Relaxed structures: PbZnBiCl

Biaxial strain was applied to PbZnBiCl in the (0001) plane. Positive strain is tensile. Indices refer to the conventional cell of the ordered crystal (P-6m2). The atoms and the rest of the lattice relaxed, so that the only stress is the imposed one.

PbZnBiCl (P-6m2), unstable to distortion according to a learned potential, relaxed in rev-vdW-DF2 (Quantum ESPRESSO):
{"group": "P-6m2", "cell": {"a": 3.518, "c": 20.713}, "sites": [["Bi", "2g", 0, 0, 0.2902], ["Cl", "2h", "1/3", "2/3", 0.1225], ["Pb", "2h", "1/3", "2/3", 0.4193], ["Zn", "2g", 0, 0, 0.0563]]}

PbZnBiCl (P-6m2), -2% biaxial strain in the (0001) plane, relaxed in rev-vdW-DF2 (Quantum ESPRESSO):
{"group": "P-6m2", "cell": {"a": 3.446, "c": 20.863}, "sites": [["Bi", "2g", 0, 0, 0.2901], ["Cl", "2h", "1/3", "2/3", 0.1233], ["Pb", "2h", "1/3", "2/3", 0.4201], ["Zn", "2g", 0, 0, 0.0559]]}

PbZnBiCl (P-6m2), -1% biaxial strain in the (0001) plane, relaxed in rev-vdW-DF2 (Quantum ESPRESSO):
{"group": "P-6m2", "cell": {"a": 3.481, "c": 20.785}, "sites": [["Bi", "2g", 0, 0, 0.2902], ["Cl", "2h", "1/3", "2/3", 0.1229], ["Pb", "2h", "1/3", "2/3", 0.4197], ["Zn", "2g", 0, 0, 0.0561]]}

PbZnBiCl (P-6m2), +1% biaxial strain in the (0001) plane, relaxed in rev-vdW-DF2 (Quantum ESPRESSO):
{"group": "P-6m2", "cell": {"a": 3.552, "c": 20.652}, "sites": [["Bi", "2g", 0, 0, 0.2903], ["Cl", "2h", "1/3", "2/3", 0.122], ["Pb", "2h", "1/3", "2/3", 0.4189], ["Zn", "2g", 0, 0, 0.0565]]}

PbZnBiCl (P-6m2), +2% biaxial strain in the (0001) plane, relaxed in rev-vdW-DF2 (Quantum ESPRESSO):
{"group": "P-6m2", "cell": {"a": 3.587, "c": 20.577}, "sites": [["Bi", "2g", 0, 0, 0.291], ["Cl", "2h", "1/3", "2/3", 0.1217], ["Pb", "2h", "1/3", "2/3", 0.4188], ["Zn", "2g", 0, 0, 0.0568]]}

PbZnBiCl (P-6m2), +2% biaxial strain in the (0001) plane, other dimensions held, relaxed in rev-vdW-DF2 (Quantum ESPRESSO):
{"group": "P-6m2", "cell": {"a": 3.587, "c": 20.719}, "sites": [["Bi", "2g", 0, 0, 0.2919], ["Cl", "2h", "1/3", "2/3", 0.121], ["Pb", "2h", "1/3", "2/3", 0.4191], ["Zn", "2g", 0, 0, 0.0564]]}
